Relaxed structures: ScSe

In ScSe, every Se atom was replaced by S or Te. Each began in the structure of ScSe, and the atoms and the lattice relaxed within its symmetry.

ScSe (P-6m2), relaxed in rev-vdW-DF2 (VASP):
{"group": "P-6m2", "cell": {"a": 3.644, "c": 3.55}, "sites": [["Sc", "1a", 0, 0, 0], ["Se", "1d", "1/3", "2/3", 0.5]]}

ScSe (P-6m2), relaxed in MS-B86bl (VASP):
{"group": "P-6m2", "cell": {"a": 3.68, "c": 3.58}, "sites": [["Sc", "1a", 0, 0, 0], ["Se", "1d", "1/3", "2/3", 0.5]]}

ScSe (P-6m2), relaxed in HSE12+SOC (our DFT code):
{"group": "P-6m2", "cell": {"a": 3.649, "c": 3.534}, "sites": [["Sc", "1a", 0, 0, 0], ["Se", "1d", "1/3", "2/3", 0.5]]}

ScSe (P-6m2), relaxed in optB88-vdW (CP2K):
{"group": "P-6m2", "cell": {"a": 3.679, "c": 3.559}, "sites": [["Sc", "1a", 0, 0, 0], ["Se", "1d", "1/3", "2/3", 0.5]]}

ScS (P-6m2), relaxed in MS-B86bl (VASP):
{"group": "P-6m2", "cell": {"a": 3.537, "c": 3.408}, "sites": [["S", "1d", "1/3", "2/3", 0.5], ["Sc", "1a", 0, 0, 0]]}

ScS (P-6m2), relaxed in HSE06 (our DFT code):
{"group": "P-6m2", "cell": {"a": 3.504, "c": 3.368}, "sites": [["S", "1d", "1/3", "2/3", 0.5], ["Sc", "1a", 0, 0, 0]]}

ScS (P-6m2), relaxed in HSE12+SOC (our DFT code):
{"group": "P-6m2", "cell": {"a": 3.5, "c": 3.366}, "sites": [["S", "1d", "1/3", "2/3", 0.5], ["Sc", "1a", 0, 0, 0]]}

ScS (P-6m2), relaxed in optB88-vdW (CP2K):
{"group": "P-6m2", "cell": {"a": 3.52, "c": 3.375}, "sites": [["S", "1d", "1/3", "2/3", 0.5], ["Sc", "1a", 0, 0, 0]]}

ScTe (P-6m2), relaxed in rev-vdW-DF2 (VASP):
{"group": "P-6m2", "cell": {"a": 3.89, "c": 3.824}, "sites": [["Sc", "1a", 0, 0, 0], ["Te", "1d", "1/3", "2/3", 0.5]]}

ScTe (P-6m2), relaxed in rSCAN (VASP):
{"group": "P-6m2", "cell": {"a": 3.924, "c": 3.825}, "sites": [["Sc", "1a", 0, 0, 0], ["Te", "1d", "1/3", "2/3", 0.5]]}

ScTe (P-6m2), relaxed in MS-B86bl (VASP):
{"group": "P-6m2", "cell": {"a": 3.915, "c": 3.856}, "sites": [["Sc", "1a", 0, 0, 0], ["Te", "1d", "1/3", "2/3", 0.5]]}

ScTe (P-6m2), relaxed in HSE06 (our DFT code):
{"group": "P-6m2", "cell": {"a": 3.901, "c": 3.813}, "sites": [["Sc", "1a", 0, 0, 0], ["Te", "1d", "1/3", "2/3", 0.5]]}

ScTe (P-6m2), relaxed in HSE12+SOC (our DFT code):
{"group": "P-6m2", "cell": {"a": 3.895, "c": 3.813}, "sites": [["Sc", "1a", 0, 0, 0], ["Te", "1d", "1/3", "2/3", 0.5]]}

ScTe (P-6m2), relaxed in optB88-vdW (CP2K):
{"group": "P-6m2", "cell": {"a": 3.943, "c": 3.839}, "sites": [["Sc", "1a", 0, 0, 0], ["Te", "1d", "1/3", "2/3", 0.5]]}

ScS (P-6m2), held on the lattice of ScSe, relaxed in MS-B86bl (VASP):
{"group": "P-6m2", "cell": {"a": 3.68, "c": 3.58}, "sites": [["S", "1d", "1/3", "2/3", 0.5], ["Sc", "1a", 0, 0, 0]]}

ScS (P-6m2), held on the lattice of ScSe, relaxed in HSE06 (our DFT code):
{"group": "P-6m2", "cell": {"a": 3.652, "c": 3.538}, "sites": [["S", "1d", "1/3", "2/3", 0.5], ["Sc", "1a", 0, 0, 0]]}

ScS (P-6m2), held on the lattice of ScSe, relaxed in HSE12+SOC (our DFT code):
{"group": "P-6m2", "cell": {"a": 3.648, "c": 3.535}, "sites": [["S", "1d", "1/3", "2/3", 0.5], ["Sc", "1a", 0, 0, 0]]}

ScS (P-6m2), held on the lattice of ScSe, relaxed in optB88-vdW (CP2K):
{"group": "P-6m2", "cell": {"a": 3.679, "c": 3.559}, "sites": [["S", "1d", "1/3", "2/3", 0.5], ["Sc", "1a", 0, 0, 0]]}
